Ag3InS2 (Ibam)

This crystal was modelled from Ag3CuS2 (Ibam; itself made from LiAg3O2 by substitution) by replacing Cu by In.

Structure relaxed by PBEsol in the program VASP. Also run on that structure: mBJ (VASP).

Computing times, on virtual CPUs of a shared server
Method | k-points | One run
PBEsol (VASP) | 6×6×6 | 4 min on 6 CPUs
mBJ (VASP) | 6×6×6 | 3.9 min on 12 CPUs
One run is the wall time to compute the 12-atom cell from scratch, at fixed geometry with those k-points, plus any analysis of its bands, orbitals and charges, which differs between methods.

The cell's proportions changed by 62% as it relaxed. A machine-learned potential finds that this structure, once disturbed, distorts and gains at least 29 meV per atom. The formation energy's elemental references include the S8 molecule. In PBEsol, the valence edge lies off the points of symmetry and was only roughly located, which at times puts the hole mass 10% or more off.

The crystal is orthorhombic (Ibam). Its primitive cell in POSCAR format:
Ag3InS2
1.0
-3.8032 4.6219 4.1457
3.8032 -4.6219 4.1457
3.8032 4.6219 -4.1457
S In Ag
4 2 6
Direct
0.8695 0.7394 0.6088
0.3695 0.7606 0.1301
0.1305 0.2606 0.3912
0.6305 0.2394 0.8699
0.25 0.75 0.5
0.75 0.25 0.5
0 0 0.5
0.5 0 0
0.5 0.5 0.5
0.5 0.5 0
0 0 0
0 0.5 0

Method | Band gap (eV) | Formation energy (eV/atom) | Volume per atom (Å³) | Harmonic-mean hole mass (m_e)
PBEsol | 0.46 | −0.004 | 24.29 | 0.16
mBJ | 0.72 | n/a | n/a | n/a

In PBEsol the gap is nearly direct; the valence edge is mainly In s, Ag d and S p. The machine-learned potential PET-MAD-S 1.6+D3(BJ) has no result, as it relaxes the parent to another structure.